Tetragonal MgBe4SSe4 from first principles

This crystal was modelled from CdHg4SSe4 (I-4m2; itself made from CdHg4Se5 by substitution) by replacing Hg by Mg, then replacing Mg by Be, then replacing Cd by Mg.

How was it computed?
Structure relaxed by HSE06 in a DFT program. Also run on that structure: r2SCAN+SOC. Relaxed separately: r2SCAN and the machine-learned potential PET-MAD-S 1.6.

Computing times, on virtual CPUs of a shared Intel Xeon server
Method | k-points | One run
HSE06 | 4×4×4 | 5.4 min on 2 CPUs
r2SCAN | 7×7×7 | 2.3 min on 2 CPUs
r2SCAN+SOC | 7×7×7 | 5.9 min on 2 CPUs
DD-r2SCANH | 4×4×4 | 3.7 min on 2 CPUs
PET-MAD-S 1.6 | n/a | under 1 s on 1 CPU
One run is the wall time to compute the 10-atom cell from scratch, at fixed geometry with those k-points, plus any analysis of its bands, orbitals and charges, which differs between methods. One run of DD-r2SCANH leaves out the run for its permittivity. Semilocal runs correct the energies, forces and stresses of HSE06 for a coarse k-mesh, and a single run's time leaves them out.

The formation energy's elemental references include the S8 molecule. The HSE06 k-mesh is coarse, which can put its gap about 0.05 eV off.

Where are the atoms?
data_MgBe4SSe4
_symmetry_space_group_name_H-M 'I-4m2'
_symmetry_Int_Tables_number 119
_cell_length_a 3.676
_cell_length_b 3.676
_cell_length_c 26.733
_cell_angle_alpha 90
_cell_angle_beta 90
_cell_angle_gamma 90
loop_
_atom_site_label
_atom_site_fract_x
_atom_site_fract_y
_atom_site_fract_z
S1 0 0.5 0.25
Se1 0.5 0 0.1594
Se2 0 0.5 0.0642
Mg1 0 0 0.5
Be1 0 0 0.1116
Be2 0 0 0.2927

Mg has 4 Se at 2.52 Å.

What does the calculation predict?
Property | Method and value
Band gap (eV) | HSE06 gives 3.45, r2SCAN gives 3.07, r2SCAN+SOC gives 2.95
Formation energy (eV/atom) | HSE06 gives −1.026, r2SCAN gives −1.047, PET-MAD-S 1.6 gives −1.054
Volume per atom (Å³) | HSE06 gives 18.07, r2SCAN gives 18.20, PET-MAD-S 1.6 gives 18.19
Bulk modulus (GPa) | PET-MAD-S 1.6 gives 72
Shear modulus (GPa) | PET-MAD-S 1.6 gives 43
Debye temperature from elasticity (K) | PET-MAD-S 1.6 gives 425

In HSE06 the gap is indirect.

What is known of its stability?
At 0 K, HSE06 finds no imaginary vibration at the zone centre.